Computed properties of Rb2HCl (R-3m)

This crystal was built from K2HCl (R-3m; itself made from KCl by substitution) by replacing K by Rb.

How was it computed?
VASP relaxed the cell in PBE, with PBE PAW potentials (H, Cl, Rb_sv), a 520 eV cutoff, Gaussian smearing of 0.02 eV. That geometry also served for the hybrid HSE06@PBE (GPAW) and rSCAN (Quantum ESPRESSO). A copy was also relaxed with the machine-learned potential SevenNet-0.

Computing times, on virtual CPUs of a shared server
Method | k-points | One run
PBE (VASP) | 7×7×7 | not given
rSCAN (Quantum ESPRESSO) | 7×7×7 | 6.2 min on 4 CPUs
HSE06@PBE (GPAW) | 4×4×4 | not given
SevenNet-0 | n/a | under 1 s on 1 CPU
One run is the wall time to compute the 4-atom cell from scratch, at fixed geometry with those k-points, plus any analysis of its bands, orbitals and charges, which differs between methods.

Where are the atoms?
The crystal is trigonal (R-3m). Its primitive cell in extended XYZ format, in Å:
4
Lattice="-4.5245 0 0 -2.2623 3.9183 0 2.2623 -1.3061 -7.4319" pbc="T T T"
H -2.262 1.306 -3.716
Cl 0 0 0
Rb -4.525 2.612 -2.016
Rb 0 0 -5.416

Rb has 3 Cl at 3.30 and 3 H at 3.12 Å.

What does the calculation predict?
Property | Method and value
Band gap (eV) | PBE gives 3.36, HSE06@PBE gives 4.32, rSCAN gives 3.66
Formation energy (eV/atom) | PBE gives −1.056, SevenNet-0 gives −1.065
Volume per atom (Å³) | PBE gives 32.94, SevenNet-0 gives 34.04
Mean static permittivity | PBE gives 7.4
Bulk modulus (GPa) | PBE gives 12, SevenNet-0 gives 11
Harmonic-mean electron mass (m_e) | PBE gives 0.502, rSCAN gives 0.496
Long-wavelength refractive index | PBE gives 1.58
Shear modulus (GPa) | PBE gives 7, SevenNet-0 gives 9
Debye temperature from elasticity (K) | PBE gives 173, SevenNet-0 gives 188

In PBE the gap is indirect; the valence edge is mainly H s; the conduction edge is mainly Rb s and Cl s.

What is known of its stability?
At 0 K, PBE finds no imaginary vibration at the zone centre.